Relaxed structures: ScFBrI

In ScFBrI, every Sc atom was replaced by Al, In or La. Each began in the structure of ScFBrI, and the atoms and the lattice relaxed within its symmetry.

ScFBrI (R3m), relaxed in BEEF-vdW (VASP):
{"group": "R3m", "cell": {"a": 3.893, "c": 23.251}, "sites": [["Br", "3a", 0, 0, 0.4134], ["F", "3a", 0, 0, 0.6662], ["I", "3a", 0, 0, 0.2412], ["Sc", "3a", 0, 0, 0.9999]]}

ScFBrI (R3m), relaxed in vdW-DF-C09 (SIESTA):
{"group": "R3m", "cell": {"a": 3.786, "c": 21.353}, "sites": [["Br", "3a", 0, 0, 0.4196], ["F", "3a", 0, 0, 0.6666], ["I", "3a", 0, 0, 0.2345], ["Sc", "3a", 0, 0, 0]]}

AlFBrI (R3m), unstable to distortion according to a learned potential, relaxed in rVV10 (our DFT code):
{"group": "R3m", "cell": {"a": 3.784, "c": 21.492}, "sites": [["Al", "3a", 0, 0, 0.0009], ["Br", "3a", 0, 0, 0.5832], ["F", "3a", 0, 0, 0.3328], ["I", "3a", 0, 0, 0.7624]]}

AlFBrI (R3m), unstable to distortion according to a learned potential, relaxed in r2SCAN+D3(BJ) (our DFT code):
{"group": "R3m", "cell": {"a": 3.722, "c": 21.634}, "sites": [["Al", "3a", 0, 0, 0.001], ["Br", "3a", 0, 0, 0.5855], ["F", "3a", 0, 0, 0.3328], ["I", "3a", 0, 0, 0.76]]}

AlFBrI (R3m), unstable to distortion according to a learned potential, relaxed in BEEF-vdW (VASP):
{"group": "R3m", "cell": {"a": 3.797, "c": 22.761}, "sites": [["Al", "3a", 0, 0, 0.0012], ["Br", "3a", 0, 0, 0.5885], ["F", "3a", 0, 0, 0.3331], ["I", "3a", 0, 0, 0.7565]]}

InFBrI (R3m), unstable to distortion according to a learned potential, relaxed in rVV10 (our DFT code):
{"group": "R3m", "cell": {"a": 4.061, "c": 21.406}, "sites": [["Br", "3a", 0, 0, 0.5796], ["F", "3a", 0, 0, 0.3324], ["I", "3a", 0, 0, 0.7664], ["In", "3a", 0, 0, 0.0008]]}

InFBrI (R3m), unstable to distortion according to a learned potential, relaxed in r2SCAN+D3(BJ) (our DFT code):
{"group": "R3m", "cell": {"a": 3.976, "c": 21.747}, "sites": [["Br", "3a", 0, 0, 0.4171], ["F", "3a", 0, 0, 0.6675], ["I", "3a", 0, 0, 0.237], ["In", "3a", 0, 0, 0.9991]]}

InFBrI (R3m), unstable to distortion according to a learned potential, relaxed in BEEF-vdW (VASP):
{"group": "R3m", "cell": {"a": 4.088, "c": 22.944}, "sites": [["Br", "3a", 0, 0, 0.5858], ["F", "3a", 0, 0, 0.3331], ["I", "3a", 0, 0, 0.7595], ["In", "3a", 0, 0, 0.0009]]}

LaFBrI (R3m), relaxed in HSE06+D3 (VASP):
{"group": "R3m", "cell": {"a": 4.246, "c": 22.881}, "sites": [["Br", "3a", 0, 0, 0.5824], ["F", "3a", 0, 0, 0.3328], ["I", "3a", 0, 0, 0.7643], ["La", "3a", 0, 0, 0.9998]]}

LaFBrI (R3m), relaxed in rVV10 (our DFT code):
{"group": "R3m", "cell": {"a": 4.282, "c": 22.143}, "sites": [["Br", "3a", 0, 0, 0.5778], ["F", "3a", 0, 0, 0.3328], ["I", "3a", 0, 0, 0.7691], ["La", "3a", 0, 0, 0.9996]]}

LaFBrI (R3m), relaxed in r2SCAN+D3(BJ) (our DFT code):
{"group": "R3m", "cell": {"a": 4.25, "c": 22.413}, "sites": [["Br", "3a", 0, 0, 0.5802], ["F", "3a", 0, 0, 0.3327], ["I", "3a", 0, 0, 0.7667], ["La", "3a", 0, 0, 0.9997]]}

LaFBrI (R3m), relaxed in vdW-DF-C09 (SIESTA):
{"group": "R3m", "cell": {"a": 4.204, "c": 21.648}, "sites": [["Br", "3a", 0, 0, 0.4231], ["F", "3a", 0, 0, 0.6674], ["I", "3a", 0, 0, 0.2299], ["La", "3a", 0, 0, 0.0003]]}

AlFBrI (R3m), held on the lattice of ScFBrI, relaxed in HSE06+D3 (VASP):
{"group": "R3m", "cell": {"a": 3.826, "c": 22.522}, "sites": [["Al", "3a", 0, 0, 0.0011], ["Br", "3a", 0, 0, 0.5912], ["F", "3a", 0, 0, 0.333], ["I", "3a", 0, 0, 0.754]]}

AlFBrI (R3m), held on the lattice of ScFBrI, relaxed in rVV10 (our DFT code):
{"group": "R3m", "cell": {"a": 3.857, "c": 21.92}, "sites": [["Al", "3a", 0, 0, 0.9991], ["Br", "3a", 0, 0, 0.4143], ["F", "3a", 0, 0, 0.6672], ["I", "3a", 0, 0, 0.2402]]}

AlFBrI (R3m), held on the lattice of ScFBrI, relaxed in r2SCAN+D3(BJ) (our DFT code):
{"group": "R3m", "cell": {"a": 3.818, "c": 22.045}, "sites": [["Al", "3a", 0, 0, 0.001], ["Br", "3a", 0, 0, 0.5885], ["F", "3a", 0, 0, 0.3328], ["I", "3a", 0, 0, 0.757]]}

AlFBrI (R3m), held on the lattice of ScFBrI, relaxed in BEEF-vdW (VASP):
{"group": "R3m", "cell": {"a": 3.892, "c": 23.252}, "sites": [["Al", "3a", 0, 0, 0.0012], ["Br", "3a", 0, 0, 0.5914], ["F", "3a", 0, 0, 0.3332], ["I", "3a", 0, 0, 0.7535]]}
